Tetragonal Li2Eu2Hg from first principles

The starting structure is that of Gd2Pd2Cd (P4/mbm), with Gd replaced by Eu, Cd replaced by Hg, and Pd replaced by Li.

Method
VASP relaxed the atoms and the lattice in PBE+U, with PBE PAW potentials (Li_sv, Eu, Hg), a 520 eV cutoff, Gaussian smearing of 0.1 eV, U = 6 eV on Eu f and 4×4×3 k-points along the computed cell's own vectors. The spins are collinear and spin–orbit coupling is left out, so no moment has an orbital part. An atom's moment is the part within a sphere round it, so the atoms' moments needn't add up to the cell's. In a test, a search of spin orders like the one below ended with antiparallel spins for three in four known antiferromagnets, and with parallel ones for seven in eight ferromagnets.

Computing times, on virtual CPUs of a shared server
Method | k-points | Work | Runs | Total CPU time
PBE+U (VASP) | 4×4×3 | 1 cell of 20 atoms, relaxed | 15 | 28 h
A total includes any relaxation, mostly from another method's geometry, and further runs for band edges, spin states, other properties or references, whose cells and meshes can differ.

A machine-learned potential finds that the relaxed structure, once disturbed, distorts and gains about 81 meV per atom or more. The atoms moved far, or the cell changed much in shape, as it relaxed. So its bonds may not be those of the starting structure. The PBE+U formation energy is against the pure elements, each relaxed by the same method, and has no fitted corrections. In a test on known compounds, such values lay typically 0.05 eV per atom from measured enthalpies, and over 0.18 in one case of ten. It doesn't show whether the crystal is stable against other compounds.

Structure
The crystal is tetragonal (P4/mbm). Its 20-atom cell in JSON:
{"lattice_angstrom": [[7.53, 0.0, 0.0], [0.0, 7.53, 0.0], [0.0, 0.0, 10.4355]], "species": ["Li", "Li", "Li", "Li", "Li", "Li", "Li", "Li", "Eu", "Eu", "Eu", "Eu", "Eu", "Eu", "Eu", "Eu", "Hg", "Hg", "Hg", "Hg"], "fractional": [[0.6353, 0.1353, 0.0], [0.3647, 0.8647, 0.0], [0.1353, 0.3647, 0.0], [0.8647, 0.6353, 0.0], [0.6353, 0.1353, 0.5], [0.3647, 0.8647, 0.5], [0.1353, 0.3647, 0.5], [0.8647, 0.6353, 0.5], [0.8199, 0.3199, 0.25], [0.3199, 0.1801, 0.25], [0.6801, 0.8199, 0.25], [0.1801, 0.6801, 0.25], [0.8199, 0.3199, 0.75], [0.3199, 0.1801, 0.75], [0.6801, 0.8199, 0.75], [0.1801, 0.6801, 0.75], [0.0, 0.0, 0.0], [0.5, 0.5, 0.0], [0.0, 0.0, 0.5], [0.5, 0.5, 0.5]]}

Spin moments in μB, in the same order of atoms:
PBE+U: 0.00 0.00 0.00 0.00 0.00 0.00 0.00 0.00 6.86 6.86 6.86 6.86 −6.86 −6.86 −6.86 −6.86 0.00 0.00 0.00 0.00

Results
Net spin moment of the 20-atom cell: PBE+U gives 0.00 μB
Formation energy: PBE+U gives −0.138 eV/atom
Volume: PBE+U gives 29.59 Å³ per atom

In PBE+U the state given has antiparallel spins that cancel, and no gap or one of under 0.1 eV. Its spins started with sizes of 7 μB on Eu. The cell was doubled to hold this order. The crystal was first relaxed from a start with parallel spins, and two other patterns of signs were then tried at that geometry. The lower lay 6 meV per atom of Eu below the first state, so it was relaxed in its turn and is the one given. The first had parallel spins, with a net moment of 60.83 μB for this cell. So small a difference leaves the true order open. The relaxation kept the symmetry of the atoms and their starting spins. Any distortions of under 0.02 Å were then averaged out.